Relaxed structures: Y3Pd4

In Y3Pd4, one Pd atom in 16 (site 2 of 3) was replaced by Ni or Au. All runs used one cell of 28 atoms, in which the atoms and the lattice relaxed.

Y3Pd4 (R-3), relaxed in r2SCAN+rVV10:
{"group": "R-3", "cell": {"a": 13.139, "c": 5.701}, "sites": [["Pd", "3a", 0, 0, 0], ["Pd", "3b", 0, 0, 0.5], ["Pd", "18f", 0.0526, 0.782, 0.7214], ["Y", "18f", 0.0411, 0.8308, 0.2366]]}

Ni substituting for Pd (site 2 of 3) in Y3Pd4 (R-3), 1 in 16, relaxed in r2SCAN:
{"group": "R-3", "cell": {"a": 13.204, "c": 11.387}, "sites": [["Ni", "3a", 0, 0, 0], ["Pd", "3b", 0, 0, 0.5], ["Pd", "6c", 0, 0, 0.2441], ["Pd", "18f", 0.0525, 0.7818, 0.3884], ["Pd", "18f", 0.0526, 0.7805, 0.8879], ["Y", "18f", 0.0405, 0.8327, 0.1284], ["Y", "18f", 0.0405, 0.8314, 0.6316]]}

Ni substituting for Pd (site 2 of 3) in Y3Pd4 (R-3), 1 in 16, relaxed in PBEsol:
{"group": "R-3", "cell": {"a": 13.069, "c": 11.27}, "sites": [["Ni", "3a", 0, 0, 0], ["Pd", "3b", 0, 0, 0.5], ["Pd", "6c", 0, 0, 0.2444], ["Pd", "18f", 0.0525, 0.7824, 0.3882], ["Pd", "18f", 0.0527, 0.781, 0.8877], ["Y", "18f", 0.0412, 0.8327, 0.1288], ["Y", "18f", 0.0413, 0.8314, 0.6319]]}

Ni substituting for Pd (site 2 of 3) in Y3Pd4 (R-3), 1 in 16, relaxed in r2SCAN+rVV10:
{"group": "R-3", "cell": {"a": 13.137, "c": 11.341}, "sites": [["Ni", "3a", 0, 0, 0], ["Pd", "3b", 0, 0, 0.5], ["Pd", "6c", 0, 0, 0.2444], ["Pd", "18f", 0.0524, 0.7822, 0.3883], ["Pd", "18f", 0.0525, 0.7808, 0.8878], ["Y", "18f", 0.0408, 0.8327, 0.1285], ["Y", "18f", 0.0408, 0.8313, 0.6316]]}

Au substituting for Pd (site 2 of 3) in Y3Pd4 (R-3), 1 in 16, relaxed in r2SCAN:
{"group": "R-3", "cell": {"a": 13.245, "c": 11.449}, "sites": [["Au", "3a", 0, 0, 0], ["Pd", "3b", 0, 0, 0.5], ["Pd", "6c", 0, 0, 0.248], ["Pd", "18f", 0.0529, 0.7825, 0.8902], ["Pd", "18f", 0.0536, 0.7817, 0.3905], ["Y", "18f", 0.0409, 0.8315, 0.6325], ["Y", "18f", 0.0416, 0.8274, 0.1342]]}

Au substituting for Pd (site 2 of 3) in Y3Pd4 (R-3), 1 in 16, relaxed in PBEsol:
{"group": "R-3", "cell": {"a": 13.1, "c": 11.342}, "sites": [["Au", "3a", 0, 0, 0], ["Pd", "3b", 0, 0, 0.5], ["Pd", "6c", 0, 0, 0.2483], ["Pd", "18f", 0.0528, 0.7833, 0.8901], ["Pd", "18f", 0.0535, 0.7823, 0.3904], ["Y", "18f", 0.0416, 0.8314, 0.6328], ["Y", "18f", 0.0423, 0.8275, 0.1347]]}

Au substituting for Pd (site 2 of 3) in Y3Pd4 (R-3), 1 in 16, relaxed in r2SCAN+rVV10:
{"group": "R-3", "cell": {"a": 13.174, "c": 11.405}, "sites": [["Au", "3a", 0, 0, 0], ["Pd", "3b", 0, 0, 0.5], ["Pd", "6c", 0, 0, 0.248], ["Pd", "18f", 0.0528, 0.783, 0.8902], ["Pd", "18f", 0.0535, 0.7821, 0.3905], ["Y", "18f", 0.0412, 0.8315, 0.6326], ["Y", "18f", 0.0419, 0.8274, 0.1343]]}
